Relaxed structures: YCo2B2

In YCo2B2, every Y atom was replaced by Sc, La or Lu. Each began in the structure of YCo2B2, and the atoms and the lattice relaxed within its symmetry.

ScCo2B2 (Fddd), relaxed in PBEsol (doubtful: it relaxed to a cell whose proportions differ from the given one's by over 8%):
{"group": "Fddd", "origin": 2, "cell": {"a": 5.034, "b": 8.314, "c": 10.352}, "sites": [["B", "16f", 0.125, 0.3098, 0.125], ["Co", "16g", 0.125, 0.125, 0.0053], ["Sc", "8b", 0.125, 0.125, 0.625]]}

LaCo2B2 (Fddd), relaxed in r2SCAN:
{"group": "Fddd", "origin": 2, "cell": {"a": 5.768, "b": 8.853, "c": 10.05}, "sites": [["B", "16f", 0.125, 0.2974, 0.125], ["Co", "16g", 0.125, 0.125, 0.2527], ["La", "8b", 0.125, 0.125, 0.625]]}

LaCo2B2 (Fddd), relaxed in PBEsol:
{"group": "Fddd", "origin": 2, "cell": {"a": 5.704, "b": 8.785, "c": 10.01}, "sites": [["B", "16f", 0.125, 0.2985, 0.125], ["Co", "16g", 0.125, 0.125, 0.2525], ["La", "8b", 0.125, 0.125, 0.625]]}

LuCo2B2 (Fddd), relaxed in PBEsol:
{"group": "Fddd", "origin": 2, "cell": {"a": 5.346, "b": 8.476, "c": 10.015}, "sites": [["B", "16f", 0.125, 0.3077, 0.125], ["Co", "16g", 0.125, 0.125, 0.0017], ["Lu", "8b", 0.125, 0.125, 0.625]]}

LaCo2B2 (Fddd), held on the lattice of YCo2B2, relaxed in r2SCAN:
{"group": "Fddd", "origin": 2, "cell": {"a": 5.595, "b": 8.655, "c": 9.817}, "sites": [["B", "16f", 0.125, 0.2989, 0.125], ["Co", "16g", 0.125, 0.125, 0.2527], ["La", "8b", 0.125, 0.125, 0.625]]}

LaCo2B2 (Fddd), held on the lattice of YCo2B2, relaxed in PBEsol:
{"group": "Fddd", "origin": 2, "cell": {"a": 5.523, "b": 8.602, "c": 9.85}, "sites": [["B", "16f", 0.125, 0.2999, 0.125], ["Co", "16g", 0.125, 0.125, 0.252], ["La", "8b", 0.125, 0.125, 0.625]]}
